Relaxed structures: PtRu2GaAl2

Hydrostatic pressure was applied to PtRu2GaAl2. The atoms and the lattice relaxed at each pressure.

PtRu2GaAl2 (Cmmm), at 2.5 GPa, relaxed in PBE (VASP):
{"group": "Cmmm", "cell": {"a": 4.225, "b": 12.636, "c": 3.094}, "sites": [["Al", "4j", 0, 0.1744, 0.5], ["Ga", "2c", 0, 0.5, 0.5], ["Pt", "2a", 0, 0, 0], ["Ru", "4i", 0, 0.3379, 0]]}

PtRu2GaAl2 (Cmmm), at 5 GPa, relaxed in PBE (VASP):
{"group": "Cmmm", "cell": {"a": 4.209, "b": 12.59, "c": 3.082}, "sites": [["Al", "4j", 0, 0.1743, 0.5], ["Ga", "2c", 0, 0.5, 0.5], ["Pt", "2a", 0, 0, 0], ["Ru", "4i", 0, 0.3378, 0]]}

PtRu2GaAl2 (Cmmm), at 7.5 GPa, relaxed in PBE (VASP):
{"group": "Cmmm", "cell": {"a": 4.194, "b": 12.547, "c": 3.07}, "sites": [["Al", "4j", 0, 0.1743, 0.5], ["Ga", "2c", 0, 0.5, 0.5], ["Pt", "2a", 0, 0, 0], ["Ru", "4i", 0, 0.3377, 0]]}

PtRu2GaAl2 (Cmmm), at 10 GPa, relaxed in PBE (VASP):
{"group": "Cmmm", "cell": {"a": 4.18, "b": 12.506, "c": 3.058}, "sites": [["Al", "4j", 0, 0.1742, 0.5], ["Ga", "2c", 0, 0.5, 0.5], ["Pt", "2a", 0, 0, 0], ["Ru", "4i", 0, 0.3376, 0]]}
